Relaxed structures: In3GaSe4

Shear strain was applied to In3GaSe4 between [1-100] and [0001]. The strain is the decrease of the right angle between them, in hundredths of a radian. Only the atoms relaxed in the strained cells.

In3GaSe4 (P3m1), +1.8% shear strain between [1-100] and [0001], relaxed in PBE+D3(BJ) (VASP):
{"group": "Cm", "cell": {"a": 6.864, "b": 3.963, "c": 16.596, "beta": 91.03}, "sites": [["Ga", "2a", 0.4986, 0.5, 0.6663], ["In", "2a", 0.0025, 0, 0.8246], ["In", "2a", 0.3308, 0, 0.1671], ["In", "2a", 0.3345, 0, 0.3352], ["Se", "2a", 0.0045, 0, 0.4152], ["Se", "2a", 0.3292, 0, 0.6], ["Se", "2a", 0.3392, 0, 0.9044], ["Se", "2a", 0.494, 0.5, 0.0872]]}

In3GaSe4 (P3m1), +3.6% shear strain between [1-100] and [0001], relaxed in PBE+D3(BJ) (VASP):
{"group": "Cm", "cell": {"a": 6.865, "b": 3.963, "c": 16.598, "beta": 92.06}, "sites": [["Ga", "2a", 0.0004, 0, 0.6661], ["In", "2a", 0.0091, 0, 0.8244], ["In", "2a", 0.3241, 0, 0.1673], ["In", "2a", 0.3324, 0, 0.3353], ["Se", "2a", 0.0059, 0, 0.4154], ["Se", "2a", 0.3282, 0, 0.5998], ["Se", "2a", 0.3492, 0, 0.9042], ["Se", "2a", 0.4839, 0.5, 0.0874]]}

In3GaSe4 (P3m1), +5.4% shear strain between [1-100] and [0001], relaxed in PBE+D3(BJ) (VASP):
{"group": "Cm", "cell": {"a": 6.866, "b": 3.963, "c": 16.601, "beta": 93.09}, "sites": [["Ga", "2a", 0.0052, 0, 0.6659], ["In", "2a", 0.02, 0, 0.8241], ["In", "2a", 0.3136, 0, 0.1676], ["In", "2a", 0.3269, 0, 0.3357], ["Se", "2a", 0.0039, 0, 0.4157], ["Se", "2a", 0.3302, 0, 0.5996], ["Se", "2a", 0.3637, 0, 0.9039], ["Se", "2a", 0.4698, 0.5, 0.0876]]}
